Relaxed structures: CoSbS

Films of CoSbS were cut with (010) or (100) faces. Each has the bulk's composition, and bare surfaces. The in-plane lattice was held at the bulk's, and all atoms relaxed.

CoSbS (Pmn21), relaxed in PBE (Quantum ESPRESSO):
{"group": "Pmn2_1", "cell": {"a": 3.641, "b": 4.868, "c": 5.84}, "sites": [["Co", "2a", 0, 0.2845, 0.9991], ["S", "2a", 0, 0.4593, 0.6365], ["Sb", "2a", 0, 0.0352, 0.3721]]}

CoSbS (Pmn21), relaxed in LDA (CP2K):
{"group": "Pmn2_1", "cell": {"a": 3.555, "b": 4.791, "c": 5.73}, "sites": [["Co", "2a", 0, 0.2876, 0.9989], ["S", "2a", 0, 0.462, 0.6378], ["Sb", "2a", 0, 0.0352, 0.371]]}

The (010) surface of CoSbS (Pmn21), 9.7 Å film, relaxed in PBE (Quantum ESPRESSO):
12
Lattice="5.8401 0 0 0 3.6408 0 0 0 22.3788" pbc="T T F"
Sb 3.735 0 6.56
Co 5.758 0 8.026
S 2.121 0 8.529
S 5.034 1.82 8.902
Co 2.943 1.82 9.803
Sb 0.76 1.82 11.014
Sb 3.68 0 11.365
Co 0.023 0 12.576
S 2.114 0 13.477
S 5.041 1.82 13.85
Co 2.838 1.82 14.353
Sb 0.815 1.82 15.819

The (010) surface of CoSbS (Pmn21), 9.7 Å film, relaxed in PBEsol (VASP):
12
Lattice="5.7539 0 0 0 3.5807 0 0 0 22.3788" pbc="T T F"
Sb 3.695 0 6.634
Co 5.683 0 8.08
S 2.086 0 8.583
S 4.944 1.79 8.937
Co 2.895 1.79 9.819
Sb 0.747 1.79 11.015
Sb 3.624 0 11.364
Co 0.018 0 12.56
S 2.067 0 13.442
S 4.963 1.79 13.796
Co 2.806 1.79 14.299
Sb 0.818 1.79 15.745

The (010) surface of CoSbS (Pmn21), 9.7 Å film, relaxed in LDA (CP2K):
12
Lattice="5.7305 0 0 0 3.5554 0 0 0 22.3788" pbc="T T F"
Sb 3.685 0 6.619
Co 5.662 0 8.081
S 2.075 0 8.582
S 4.924 1.778 8.931
Co 2.883 1.778 9.811
Sb 0.74 1.778 11.01
Sb 3.605 0 11.368
Co 0.018 0 12.567
S 2.059 0 13.448
S 4.941 1.778 13.796
Co 2.796 1.778 14.298
Sb 0.82 1.778 15.759

The (100) surface of CoSbS (Pmn21), 9.1 Å film, relaxed in PBE (Quantum ESPRESSO):
15
Lattice="4.8676 0 0 0 5.8401 0 0 0 20.2746" pbc="T T F"
Sb 0.215 0.838 6.46
S 2.146 4.988 6.576
Co 1.485 2.936 6.857
Co 3.451 0.012 8.319
S 2.62 2.054 8.388
Sb 4.657 3.704 8.363
Sb 0.183 0.728 10.137
Co 1.428 2.903 10.137
S 2.234 5.04 10.137
S 2.62 2.054 11.886
Sb 4.657 3.704 11.911
Co 3.451 0.012 11.956
Co 1.485 2.936 13.417
S 2.146 4.988 13.699
Sb 0.215 0.838 13.814

The (100) surface of CoSbS (Pmn21), 9.1 Å film, relaxed in PBEsol (VASP):
15
Lattice="4.7867 0 0 0 5.7539 0 0 0 20.2746" pbc="T T F"
Sb 0.193 0.833 6.528
S 2.116 4.913 6.646
Co 1.462 2.891 6.891
Co 3.389 0.008 8.358
S 2.572 2.018 8.415
Sb 4.587 3.652 8.384
Sb 0.182 0.726 10.137
Co 1.417 2.863 10.137
S 2.208 4.957 10.137
Co 3.389 0.008 11.917
S 2.572 2.018 11.86
Sb 4.587 3.652 11.891
Co 1.462 2.891 13.384
S 2.116 4.913 13.629
Sb 0.193 0.833 13.746

The (100) surface of CoSbS (Pmn21), 9.1 Å film, relaxed in LDA (CP2K):
15
Lattice="4.7912 0 0 0 5.7305 0 0 0 20.2746" pbc="T T F"
Sb 0.194 0.837 6.526
S 2.123 4.892 6.699
Co 1.466 2.883 6.927
Co 3.387 0.01 8.372
S 2.572 2.008 8.434
Sb 4.579 3.632 8.395
Sb 0.19 0.717 10.137
Co 1.425 2.85 10.137
S 2.218 4.938 10.137
S 2.572 2.008 11.841
Co 3.387 0.01 11.903
Sb 4.579 3.632 11.88
Co 1.466 2.883 13.347
S 2.123 4.892 13.576
Sb 0.194 0.837 13.749
